Relaxed structures: KFeMo2O8

Films of KFeMo2O8 with (10-10) faces were cut to different thicknesses. Each has the bulk's composition, and bare surfaces. The in-plane lattice was held at the bulk's, and all atoms relaxed.

KFeMo2O8 (P-3m1), spin-polarized, relaxed in HSE06:
{"group": "P-3m1", "cell": {"a": 5.686, "c": 7.267}, "sites": [["Fe", "1a", 0, 0, 0], ["K", "1b", 0, 0, 0.5], ["Mo", "2d", "1/3", "2/3", 0.2386], ["O", "2d", "1/3", "2/3", 0.4733], ["O", "6i", 0.1626, 0.3253, 0.1633]]}

The (10-10) surface of KFeMo2O8 (P-3m1), 4.9 Å film, spin-polarized, relaxed in PBEsol (doubtful):
12
Lattice="5.6814 0 0 0 7.0645 0 0 0 16.2802" pbc="T T F"
Mo 0 1.765 6.479
O 0 3.471 6.633
O 2.841 5.902 7.012
O 1.483 1.05 7.057
O 4.198 1.05 7.057
Fe 2.841 0 8.14
K 2.841 3.532 8.14
O 1.483 6.014 9.224
O 4.198 6.014 9.224
O 2.841 1.162 9.268
O 0 3.594 9.647
Mo 0 5.299 9.801

The (10-10) surface of KFeMo2O8 (P-3m1), 4.9 Å film, spin-polarized, relaxed in r2SCAN:
12
Lattice="5.6854 0 0 0 7.0561 0 0 0 16.2802" pbc="T T F"
Mo 0 1.797 6.522
O 0 3.503 6.599
O 2.843 5.912 6.912
O 1.493 1.101 7.114
O 4.192 1.101 7.114
Fe 2.843 0 8.14
K 2.843 3.528 8.14
O 1.493 5.955 9.166
O 4.192 5.955 9.166
O 2.843 1.144 9.368
O 0 3.554 9.681
Mo 0 5.259 9.758

The (10-10) surface of KFeMo2O8 (P-3m1), 9.8 Å film, spin-polarized, relaxed in HSE06:
24
Lattice="5.6861 0 0 0 7.2671 0 0 0 21.2005" pbc="T T F"
O 0 3.528 6.375
Mo 0 1.849 6.571
O 2.843 6.219 6.919
O 1.505 1.229 7.197
O 4.181 1.229 7.197
Fe 2.843 0.017 8.123
K 2.843 3.804 8.201
O 1.448 6.31 9.154
O 4.238 6.31 9.154
O 2.843 1.391 9.558
O 0 3.938 9.611
Mo 0 5.628 9.888
Mo 2.843 1.639 11.313
O 2.843 3.329 11.589
O 0 5.876 11.643
O 1.395 0.957 12.047
O 4.291 0.957 12.047
K 0 3.463 13
Fe 0 7.25 13.077
O 1.338 6.038 14.003
O 4.348 6.038 14.003
O 0 1.048 14.281
Mo 2.843 5.418 14.63
O 2.843 3.739 14.826

The (10-10) surface of KFeMo2O8 (P-3m1), 9.8 Å film, spin-polarized, relaxed in PBEsol:
24
Lattice="5.6814 0 0 0 7.0645 0 0 0 21.2005" pbc="T T F"
O 0 3.584 6.298
Mo 0 1.904 6.575
O 2.841 6.138 6.898
O 1.517 1.326 7.249
O 4.165 1.326 7.249
Fe 2.841 0.123 8.144
K 2.841 3.766 8.136
O 1.461 6.193 9.139
O 4.22 6.193 9.139
O 0 3.779 9.466
O 2.841 1.447 9.58
Mo 0 5.468 9.84
Mo 2.841 1.597 11.361
O 0 5.618 11.621
O 2.841 3.285 11.735
O 1.38 0.871 12.061
O 4.302 0.871 12.061
K 0 3.298 13.064
Fe 0 6.942 13.057
O 1.324 5.739 13.952
O 4.357 5.739 13.952
O 0 0.927 14.302
Mo 2.841 5.16 14.626
O 2.841 3.481 14.903

The (10-10) surface of KFeMo2O8 (P-3m1), 9.8 Å film, spin-polarized, relaxed in r2SCAN:
24
Lattice="5.6854 0 0 0 7.0561 0 0 0 21.2005" pbc="T T F"
Mo 0 1.894 6.656
O 0 3.599 6.662
O 2.843 6.013 6.846
O 1.511 1.224 7.242
O 4.174 1.224 7.242
Fe 2.843 7.03 8.108
K 2.843 3.668 8.239
O 1.457 6.015 9.089
O 4.228 6.015 9.089
O 2.843 1.281 9.583
O 0 3.66 9.755
Mo 0 5.383 9.88
Mo 2.843 1.674 11.32
O 2.843 3.397 11.446
O 0 5.775 11.617
O 1.385 1.041 12.112
O 4.3 1.041 12.112
K 0 3.389 12.962
Fe 0 0.026 13.093
O 1.332 5.832 13.958
O 4.354 5.832 13.958
O 0 1.043 14.355
O 2.843 3.457 14.539
Mo 2.843 5.162 14.544

The (10-10) surface of KFeMo2O8 (P-3m1), 14.8 Å film, spin-polarized, relaxed in HSE06:
36
Lattice="5.6861 0 0 0 7.2671 0 0 0 26.1208" pbc="T T F"
O 0 3.547 6.414
Mo 0 1.867 6.603
O 2.843 6.244 6.864
O 1.506 1.248 7.229
O 4.18 1.248 7.229
Fe 2.843 7.264 8.105
K 2.843 3.788 8.237
O 1.448 6.246 9.083
O 4.239 6.246 9.083
O 2.843 1.297 9.611
O 0 3.898 9.632
Mo 0 5.596 9.84
Mo 2.843 1.706 11.332
O 2.843 3.411 11.433
O 0 5.937 11.582
O 1.388 1.103 12.135
O 4.298 1.103 12.135
Fe 0 0 13.06
K 0 3.634 13.06
O 1.388 6.164 13.986
O 4.298 6.164 13.986
O 0 1.33 14.539
O 2.843 3.856 14.688
Mo 2.843 5.561 14.789
Mo 0 1.671 16.28
O 0 3.369 16.489
O 2.843 5.97 16.509
O 1.448 1.021 17.038
O 4.239 1.021 17.038
K 2.843 3.479 17.884
Fe 2.843 0.003 18.016
O 1.506 6.019 18.892
O 4.18 6.019 18.892
O 2.843 1.023 19.257
Mo 0 5.4 19.517
O 0 3.72 19.707

The (10-10) surface of KFeMo2O8 (P-3m1), 14.8 Å film, spin-polarized, relaxed in PBEsol:
36
Lattice="5.6814 0 0 0 7.0645 0 0 0 26.1208" pbc="T T F"
O 0 3.586 6.508
Mo 0 1.887 6.641
O 2.841 6.086 6.831
O 1.515 1.266 7.277
O 4.166 1.266 7.277
Fe 2.841 0.019 8.118
K 2.841 3.693 8.218
O 1.461 6.043 9.046
O 4.221 6.043 9.046
O 2.841 1.264 9.625
O 0 3.681 9.652
Mo 0 5.401 9.821
Mo 2.841 1.716 11.349
O 2.841 3.44 11.42
O 0 5.783 11.567
O 1.375 1.123 12.171
O 4.306 1.123 12.171
Fe 0 0 13.06
K 0 3.532 13.06
O 1.375 5.941 13.949
O 4.306 5.941 13.949
O 0 1.281 14.554
O 2.841 3.624 14.701
Mo 2.841 5.349 14.772
Mo 0 1.664 16.299
O 0 3.384 16.469
O 2.841 5.8 16.496
O 1.461 1.021 17.075
O 4.221 1.021 17.075
K 2.841 3.372 17.902
Fe 2.841 7.046 18.003
O 1.515 5.798 18.844
O 4.166 5.798 18.844
O 2.841 0.978 19.289
Mo 0 5.177 19.48
O 0 3.479 19.613

The (10-10) surface of KFeMo2O8 (P-3m1), 14.8 Å film, spin-polarized, relaxed in r2SCAN:
36
Lattice="5.6854 0 0 0 7.0561 0 0 0 26.1208" pbc="T T F"
O 0 3.63 6.6
Mo 0 1.928 6.66
O 2.843 6.078 6.812
O 1.513 1.279 7.269
O 4.173 1.279 7.269
Fe 2.843 0.006 8.1
K 2.843 3.682 8.229
O 1.458 6.015 9.039
O 4.227 6.015 9.039
O 2.843 1.262 9.63
O 0 3.656 9.674
Mo 0 5.376 9.819
Mo 2.843 1.725 11.348
O 2.843 3.448 11.41
O 0 5.778 11.556
O 1.38 1.134 12.173
O 4.306 1.134 12.173
Fe 0 0 13.06
K 0 3.528 13.06
O 1.38 5.922 13.948
O 4.306 5.922 13.948
O 0 1.278 14.565
O 2.843 3.608 14.711
Mo 2.843 5.331 14.773
Mo 0 1.68 16.302
O 0 3.401 16.446
O 2.843 5.794 16.491
O 1.458 1.041 17.082
O 4.227 1.041 17.082
K 2.843 3.374 17.892
Fe 2.843 7.05 18.021
O 1.513 5.778 18.852
O 4.173 5.778 18.852
O 2.843 0.978 19.308
O 0 3.426 19.521
Mo 0 5.128 19.461
